Computed properties of ZnGaAlS3O (P1)

This crystal was built from ZnGaAlS4 (I-4) by replacing 25% of the S by O in an ordered pattern.

Method
We optimised the atoms and lattice with plane-wave HSE06 in our DFT code. For comparison we relaxed it with r2SCAN (our DFT code) and the machine-learned potential SevenNet-0.

Computing times, on virtual CPUs of a shared AMD EPYC server
Method | k-points | One run
HSE06 (our DFT code) | 5×5×5 | 1.9 min on 2 CPUs
r2SCAN (our DFT code) | 7×7×7 | 2.9 min on 1 CPU
MS-PBEl (VASP) | 7×7×7 | not given
HISS (our DFT code) | 4×4×4 | 2.1 min on 1 CPU
SevenNet-0 | n/a | under 1 s on 1 CPU
One run is the wall time to compute the 7-atom cell from scratch, at fixed geometry with those k-points, plus any analysis of its bands, orbitals and charges, which differs between methods. Semilocal runs correct the energies, forces and stresses of HSE06 (our DFT code) and HISS (our DFT code) for a coarse k-mesh, and a single run's time leaves them out.

The formation energy's elemental references include the S8 molecule.

Structure
The crystal is triclinic (P1). Its primitive cell in fractional coordinates:
a, b, c = 6.139, 6.107, 6.066 Å; α, β, γ = 129.41°, 130.3°, 71.11°
Al 0.4847 0.5336 0.9975
O 0.3286 0.7945 0.9134
S 0.1325 0.1453 0.5308
S 0.8828 0.4044 0.0121
S 0.6307 0.6198 0.4996
Zn 0.0269 0.9914 0.002
Ga 0.2637 0.7611 0.5446

Al has 1 O at 1.77 and 3 S at 2.26 to 2.28 Å; Zn has 1 O at 2.05 and 3 S at 2.34 to 2.36 Å; Ga has 1 O at 1.88 and 3 S at 2.26 to 2.29 Å.

Stability
At 0 K, HSE06 finds no imaginary vibration at the zone centre. Its HSE06 energy of mixing from ZnGaAlS4 and ZnGaAlO4 in the I-4 structure is +42 meV/atom.

Properties
Band gap (eV): HSE06 gives 3.32, r2SCAN gives 2.70
Formation energy (eV/atom): HSE06 gives −1.272, r2SCAN gives −1.333, SevenNet-0 gives −1.142
Volume per atom (Å³): HSE06 gives 18.93, r2SCAN gives 18.73, SevenNet-0 gives 19.43
Bulk modulus (GPa): SevenNet-0 gives 51
Harmonic-mean electron mass (m_e): r2SCAN gives 0.289
Harmonic-mean hole mass (m_e): r2SCAN gives 1.11

In HSE06 the gap is indirect.